Relaxed structures: Hf2NiCu

Biaxial strain was applied to Hf2NiCu in the (001) plane. Positive strain is tensile. Indices refer to the conventional cell of the ordered crystal (Amm2). The atoms and the rest of the lattice relaxed, so that the only stress is the imposed one.

Hf2NiCu (Amm2), -1% biaxial strain in the (001) plane, relaxed in PBEsol (Quantum ESPRESSO) (doubtful):
{"group": "Amm2", "cell": {"a": 4.025, "b": 3.194, "c": 9.91}, "sites": [["Cu", "2a", 0, 0, 0.9227], ["Hf", "2a", 0, 0, 0.6437], ["Hf", "2b", 0.5, 0, 0.3545], ["Ni", "2b", 0.5, 0, 0.0791]]}

Hf2NiCu (Amm2), -0.5% biaxial strain in the (001) plane, relaxed in PBEsol (Quantum ESPRESSO) (doubtful):
{"group": "Amm2", "cell": {"a": 4.046, "b": 3.21, "c": 9.856}, "sites": [["Cu", "2a", 0, 0, 0.9223], ["Hf", "2a", 0, 0, 0.6436], ["Hf", "2b", 0.5, 0, 0.355], ["Ni", "2b", 0.5, 0, 0.0791]]}

Hf2NiCu (Amm2), +0.5% biaxial strain in the (001) plane, relaxed in PBEsol (Quantum ESPRESSO) (doubtful):
{"group": "Amm2", "cell": {"a": 4.086, "b": 3.242, "c": 9.762}, "sites": [["Cu", "2a", 0, 0, 0.922], ["Hf", "2a", 0, 0, 0.6433], ["Hf", "2b", 0.5, 0, 0.3557], ["Ni", "2b", 0.5, 0, 0.079]]}

Hf2NiCu (Amm2), +1% biaxial strain in the (001) plane, relaxed in PBEsol (Quantum ESPRESSO) (doubtful):
{"group": "Amm2", "cell": {"a": 4.107, "b": 3.258, "c": 9.717}, "sites": [["Cu", "2a", 0, 0, 0.9219], ["Hf", "2a", 0, 0, 0.6432], ["Hf", "2b", 0.5, 0, 0.3561], ["Ni", "2b", 0.5, 0, 0.0788]]}

Hf2NiCu (Amm2), +1% biaxial strain in the (001) plane, other dimensions held, relaxed in PBEsol (Quantum ESPRESSO) (doubtful):
{"group": "Amm2", "cell": {"a": 4.107, "b": 3.258, "c": 9.814}, "sites": [["Cu", "2a", 0, 0, 0.9218], ["Hf", "2a", 0, 0, 0.643], ["Hf", "2b", 0.5, 0, 0.3563], ["Ni", "2b", 0.5, 0, 0.0789]]}
